Crystal record: Sb3Ga2As5 (R3m)

This crystal was derived from In3Ga2As5 (R3m; itself made from InAs by substitution) by replacing In by Sb.

Method
We optimised the atoms and lattice with plane-wave PBEsol in our DFT code, keeping the symmetry. For comparison we relaxed it with the machine-learned potential MACE-MPA-0 and r2SCAN (our DFT code).

Computing times, on virtual CPUs of a shared AMD EPYC server
Method | k-points | One run
PBEsol (our DFT code) | 8×8×8 | 3.3 min on 1 CPU
MGGAC (VASP) | 8×8×8 | not given
r2SCAN (our DFT code) | 8×8×8 | 1.7 min on 2 CPUs
HSE06 (VASP) | 5×5×5 | not given
MACE-MPA-0 | n/a | under 1 s on 1 CPU
One run is the wall time to compute the 10-atom cell from scratch, at fixed geometry with those k-points, plus any analysis of its bands, orbitals and charges, which differs between methods.

The cell's proportions changed by 31% as it relaxed. A machine-learned potential finds that this structure, once disturbed, distorts and gains at least 68 meV per atom. The density of states is a broadened average over interpolated bands, and can be 20% or more from the value at the Fermi level itself.

Structure
The crystal is trigonal (R3m). Its primitive cell in fractional coordinates:
a, b, c = 3.945, 3.945, 21.333 Å; α, β, γ = 95.31°, 90°, 120°
Ga 0.6503 0.3006 0.951
Ga 0.4468 0.8936 0.3403
As 0.9955 0.9909 0.9864
As 0.6098 0.2196 0.8294
As 0.2006 0.4013 0.6019
As 0.7922 0.5844 0.3765
As 0.4064 0.8129 0.2193
Sb 0.2538 0.5076 0.7614
Sb 0.8442 0.6885 0.5327
Sb 0.0504 0.1007 0.1511

Properties
Method | Formation energy (eV/atom) | Volume per atom (Å³) | Density of states at E_F (states/eV per atom) | Highest phonon at Γ (cm⁻¹)
PBEsol | 0.078 | 28.59 | 0.22 | 273
MACE-MPA-0 | 0.009 | 30.23 | n/a | 225
r2SCAN | −0.022 | 31.41 | n/a | 289

It has no band gap in PBEsol, and the states at the Fermi level are mainly As p and Sb p.

Stability
At 0 K, PBEsol finds a vibration that is very soft or unstable. In PBEsol it is unstable against its elements.